Relaxed structures: SrYAl4

In SrYAl4, a fraction x of the Al atoms was replaced by Ga. Every composition used one cell of 6 atoms with 4 of these sites, and the atoms and the lattice relaxed.

SrYAl4 (F-43m), relaxed in vdW-DF2 (VASP):
{"group": "F-43m", "cell": {"a": 8.148}, "sites": [["Al", "16e", 0.1244, 0.1244, 0.3756], ["Sr", "4a", 0, 0, 0], ["Y", "4d", 0.25, 0.25, 0.75]]}

SrYAl4 (F-43m), relaxed in r2SCAN+D3(BJ) (our DFT code):
{"group": "F-43m", "cell": {"a": 7.99}, "sites": [["Al", "16e", 0.1245, 0.1245, 0.3755], ["Sr", "4a", 0, 0, 0], ["Y", "4d", 0.25, 0.25, 0.75]]}

SrYAl3Ga (R3m), relaxed in PBEsol (our DFT code):
{"group": "R3m", "cell": {"a": 5.598, "c": 13.839}, "sites": [["Al", "9b", 0.0011, 0.5006, 0.1254], ["Ga", "3a", 0, 0, 0.6247], ["Sr", "3a", 0, 0, 0.9996], ["Y", "3a", 0, 0, 0.2494]]}

SrYAl3Ga (R3m), relaxed in LDA (VASP):
{"group": "R3m", "cell": {"a": 5.546, "c": 13.7}, "sites": [["Al", "9b", 0.0011, 0.5006, 0.1254], ["Ga", "3a", 0, 0, 0.6246], ["Sr", "3a", 0, 0, 0.9995], ["Y", "3a", 0, 0, 0.2496]]}

SrYAl3Ga (R3m), relaxed in vdW-DF2 (VASP):
{"group": "R3m", "cell": {"a": 5.733, "c": 14.336}, "sites": [["Al", "9b", 0.0016, 0.5008, 0.1258], ["Ga", "3a", 0, 0, 0.6249], ["Sr", "3a", 0, 0, 0.0001], ["Y", "3a", 0, 0, 0.2474]]}

SrYAl3Ga (R3m), relaxed in r2SCAN+D3(BJ) (our DFT code):
{"group": "R3m", "cell": {"a": 5.6, "c": 13.886}, "sites": [["Al", "9b", 0.0011, 0.5006, 0.1255], ["Ga", "3a", 0, 0, 0.6247], ["Sr", "3a", 0, 0, 0.9995], ["Y", "3a", 0, 0, 0.2494]]}

SrYAl3Ga (R3m), relaxed in HSE06 (our DFT code):
{"group": "R3m", "cell": {"a": 5.652, "c": 14.011}, "sites": [["Al", "9b", 0.0012, 0.5006, 0.1255], ["Ga", "3a", 0, 0, 0.6246], ["Sr", "3a", 0, 0, 0.9996], ["Y", "3a", 0, 0, 0.2492]]}

SrYAl2Ga2 (Imm2), relaxed in PBEsol (our DFT code):
{"group": "Imm2", "cell": {"a": 5.533, "b": 5.675, "c": 7.874}, "sites": [["Al", "4c", 0.2495, 0, 0.3763], ["Ga", "4d", 0, 0.249, 0.6249], ["Sr", "2a", 0, 0, 0.9986], ["Y", "2b", 0, 0.5, 0.249]]}

SrYAl2Ga2 (Imm2), relaxed in LDA (VASP):
{"group": "Imm2", "cell": {"a": 5.474, "b": 5.622, "c": 7.784}, "sites": [["Al", "4c", 0.2496, 0, 0.3763], ["Ga", "4d", 0, 0.249, 0.6248], ["Sr", "2a", 0, 0, 0.9981], ["Y", "2b", 0, 0.5, 0.2498]]}

SrYAl2Ga2 (Imm2), relaxed in vdW-DF2 (VASP):
{"group": "Imm2", "cell": {"a": 5.676, "b": 5.929, "c": 8.163}, "sites": [["Al", "4c", 0.249, 0, 0.3774], ["Ga", "4d", 0, 0.2487, 0.6255], ["Sr", "2a", 0, 0, 0.0002], ["Y", "2b", 0, 0.5, 0.244]]}

SrYAl2Ga2 (Imm2), relaxed in r2SCAN+D3(BJ) (our DFT code):
{"group": "Imm2", "cell": {"a": 5.529, "b": 5.698, "c": 7.884}, "sites": [["Al", "4c", 0.2496, 0, 0.3765], ["Ga", "4d", 0, 0.249, 0.6248], ["Sr", "2a", 0, 0, 0.9985], ["Y", "2b", 0, 0.5, 0.2489]]}

SrYAl2Ga2 (Imm2), relaxed in HSE06 (our DFT code):
{"group": "Imm2", "cell": {"a": 5.598, "b": 5.724, "c": 7.992}, "sites": [["Al", "4c", 0.2494, 0, 0.3762], ["Ga", "4d", 0, 0.2485, 0.6252], ["Sr", "2a", 0, 0, 0.9994], ["Y", "2b", 0, 0.5, 0.2476]]}

SrYAlGa3 (R3m), relaxed in PBEsol (our DFT code):
{"group": "R3m", "cell": {"a": 5.619, "c": 13.421}, "sites": [["Al", "3a", 0, 0, 0.6243], ["Ga", "9b", 0.0015, 0.5008, 0.1247], ["Sr", "3a", 0, 0, 0.0007], ["Y", "3a", 0, 0, 0.2509]]}

SrYAlGa3 (R3m), relaxed in LDA (VASP):
{"group": "R3m", "cell": {"a": 5.557, "c": 13.262}, "sites": [["Al", "3a", 0, 0, 0.6244], ["Ga", "9b", 0.0016, 0.5008, 0.1247], ["Sr", "3a", 0, 0, 0.0009], ["Y", "3a", 0, 0, 0.2506]]}

SrYAlGa3 (R3m), relaxed in vdW-DF2 (VASP):
{"group": "R3m", "cell": {"a": 5.893, "c": 13.89}, "sites": [["Al", "3a", 0, 0, 0.6234], ["Ga", "9b", 0.0018, 0.5009, 0.1244], ["Sr", "3a", 0, 0, 0.9998], ["Y", "3a", 0, 0, 0.2537]]}

SrYAlGa3 (R3m), relaxed in r2SCAN+D3(BJ) (our DFT code):
{"group": "R3m", "cell": {"a": 5.639, "c": 13.404}, "sites": [["Al", "3a", 0, 0, 0.3757], ["Ga", "9b", 0.1675, 0.3349, 0.2087], ["Sr", "3a", 0, 0, 0.9992], ["Y", "3a", 0, 0, 0.7491]]}

SrYAlGa3 (R3m), relaxed in HSE06 (our DFT code):
{"group": "R3m", "cell": {"a": 5.686, "c": 13.632}, "sites": [["Al", "3a", 0, 0, 0.3758], ["Ga", "9b", 0.1674, 0.3349, 0.2087], ["Sr", "3a", 0, 0, 0.9998], ["Y", "3a", 0, 0, 0.7483]]}

SrYGa4 (F-43m), relaxed in PBEsol (our DFT code):
{"group": "F-43m", "cell": {"a": 7.863}, "sites": [["Ga", "16e", 0.1246, 0.1246, 0.6246], ["Sr", "4a", 0, 0, 0], ["Y", "4c", 0.25, 0.25, 0.25]]}

SrYGa4 (F-43m), relaxed in LDA (VASP):
{"group": "F-43m", "cell": {"a": 7.767}, "sites": [["Ga", "16e", 0.1246, 0.1246, 0.6246], ["Sr", "4a", 0, 0, 0], ["Y", "4c", 0.25, 0.25, 0.25]]}

SrYGa4 (F-43m), relaxed in vdW-DF2 (VASP):
{"group": "F-43m", "cell": {"a": 8.281}, "sites": [["Ga", "16e", 0.1244, 0.1244, 0.3756], ["Sr", "4a", 0, 0, 0], ["Y", "4d", 0.25, 0.25, 0.75]]}

SrYGa4 (F-43m), relaxed in r2SCAN+D3(BJ) (our DFT code):
{"group": "F-43m", "cell": {"a": 7.88}, "sites": [["Ga", "16e", 0.1246, 0.1246, 0.6246], ["Sr", "4a", 0, 0, 0], ["Y", "4c", 0.25, 0.25, 0.25]]}

SrYGa4 (F-43m), relaxed in HSE06 (our DFT code):
{"group": "F-43m", "cell": {"a": 7.98}, "sites": [["Ga", "16e", 0.1246, 0.1246, 0.3754], ["Sr", "4a", 0, 0, 0], ["Y", "4d", 0.25, 0.25, 0.75]]}
